Na3NO3Se (R3c)

Na3NO3Se was modelled from Ag3NO3Se (R3c) by replacing Ag by Na.

How was it computed?
The geometry is from PBEsol (VASP, 520 eV cutoff) under symmetry constraints. Single-point runs followed with the hybrid HSE06 (VASP). Values from the machine-learned potential MACE-MPA-0 follow a separate relaxation.

Computing times, on virtual CPUs of a shared AMD EPYC server
Method | k-points | One run
PBEsol (VASP) | 4×4×4 | 1.8 min on 1 CPU
r2SCAN (VASP) | 4×4×4 | 4.3 min on 2 CPUs
HLE17 (VASP) | 4×4×4 | 5.2 min on 2 CPUs
M06-2X (VASP) | 2×2×2 | 69 s on 6 CPUs
HSE06 (VASP) | 2×2×2 | 92 s on 6 CPUs
MACE-MPA-0 | n/a | under 1 s on 1 CPU
One run is the wall time to compute the 16-atom cell from scratch, at fixed geometry with those k-points, plus any analysis of its bands, orbitals and charges, which differs between methods.

An atom moved by 1.1 Å as the cell relaxed, so its bonds may not be those that it was built with.

Where are the atoms?
data_Na3NO3Se
_symmetry_space_group_name_H-M 'R3c'
_symmetry_Int_Tables_number 161
_cell_length_a 8.268
_cell_length_b 8.268
_cell_length_c 11.619
_cell_angle_alpha 90
_cell_angle_beta 90
_cell_angle_gamma 120
loop_
_atom_site_label
_atom_site_fract_x
_atom_site_fract_y
_atom_site_fract_z
N1 0 0 0.0821
O1 0.1876 0.1877 0.2894
Se1 0 0 0.2263
Na1 0.402 0.08 0.3154

What does the calculation predict?
Property | PBEsol | HSE06 | MACE-MPA-0
Band gap (eV) | 2.51 | 4.05 | n/a
Formation energy (eV/atom) | −1.017 | n/a | −1.026
Volume per atom (Å³) | 14.33 | n/a | 15.31
Mean static permittivity | 6.3 | n/a | n/a
Bulk modulus (GPa) | 35 | n/a | 40

In PBEsol the gap is direct; the valence edge is mainly N p and O p. M06-2X typically makes a semiconductor's gap 2.3 eV too wide. The hybrid M06-2X in the program VASP disagrees on the band gap, giving 6.46 eV.

What is known of its stability?
At 0 K, PBEsol finds no imaginary vibration at the zone centre.